Crystal record: PtCuAl (Fmmm)

PtCuAl was built from IrCuAl (Fmmm; itself made from Al2Cu by substitution) by replacing Ir by Pt.

VASP relaxed the cell in PBE, with PBE PAW potentials (Al, Cu, Pt), a 500 eV cutoff, Gaussian smearing of 0.1 eV. A copy was also relaxed with the machine-learned potential MACE-MPA-0 and SCAN (VASP).

Computing times, on virtual CPUs of a shared server
Method | k-points | One run
PBE (VASP) | 9×9×9 | 2.9 min on 1 CPU
SCAN (VASP) | 9×9×9 | 3.5 min on 12 CPUs
MACE-MPA-0 | n/a | under 1 s on 1 CPU
One run is the wall time to compute the 6-atom cell from scratch, at fixed geometry with those k-points, plus any analysis of its bands, orbitals and charges, which differs between methods.

A machine-learned potential finds that this structure, once disturbed, distorts and gains at least 331 meV per atom. The density of states is a broadened average over interpolated bands, and can be 20% or more from the value at the Fermi level itself.

The crystal is orthorhombic (Fmmm). Its primitive cell in JSON:
{"lattice_angstrom": [[0.0, 3.9218, 4.5084], [2.7292, 0.0, 4.5084], [2.7292, 3.9218, 0.0]], "species": ["Al", "Al", "Cu", "Cu", "Pt", "Pt"], "fractional": [[0.339, 0.339, 0.661], [0.661, 0.661, 0.339], [0.25, 0.25, 0.25], [0.75, 0.75, 0.75], [0.2444, 0.7556, 0.2444], [0.7556, 0.2444, 0.7556]]}

Method | Formation energy (eV/atom) | Volume per atom (Å³) | Density of states at E_F (states/eV per atom)
PBE | −0.293 | 16.09 | 0.29
MACE-MPA-0 | −0.299 | 16.14 | n/a
SCAN | n/a | 15.39 | 0.30

It has no band gap in PBE, and the states at the Fermi level are mainly Pt d and Cu d. With 12×12×12 k-points in place of 9×9×9, PBE gives a density of states at E_F of 0.32 states/eV per atom.

At 0 K, MACE-MPA-0 finds it unstable against strain.